ZrGe2O (Cmmm)

This crystal was derived from ZrSn2O (Cmmm; itself made from ZrTi2O by substitution) by replacing Sn by Ge.

How was it computed?
We optimised the atoms and lattice with plane-wave PBEsol in VASP, keeping the symmetry.

Computing times, on virtual CPUs of a shared server
Method | k-points | One run
PBEsol (VASP) | 8×8×5 | 3.9 min on 1 CPU
LAK (VASP) | 8×8×5 | 6.5 min on 2 CPUs
One run is the wall time to compute the 8-atom cell from scratch, at fixed geometry with those k-points, plus any analysis of its bands, orbitals and charges, which differs between methods.

A machine-learned potential finds that this structure, once disturbed, distorts and gains at least 259 meV per atom. The density of states is a broadened average over interpolated bands, and can be 20% or more from the value at the Fermi level itself.

What does the calculation predict?
Method | Formation energy (eV/atom) | Volume per atom (Å³) | Density of states at E_F (states/eV per atom)
PBEsol | −0.869 | 16.37 | 0.30

It has no band gap in PBEsol, and the states at the Fermi level are mainly Zr d and Ge p. The machine-learned potential SevenNet-l3i5 has no result, as it relaxes the parent to another structure.

Where are the atoms?
The crystal is orthorhombic (Cmmm). Its primitive cell in POSCAR format:
ZrGe2O
1.0
2.6913 -3.2802 0
2.6913 3.2802 0
0 0 7.4174
O Zr Ge
2 2 4
Direct
0.5 0 0
0 0.5 0
0 0 0
0 0 0.5
0.6782 0.3218 0.2939
0.6782 0.3218 0.7061
0.3218 0.6782 0.7061
0.3218 0.6782 0.2939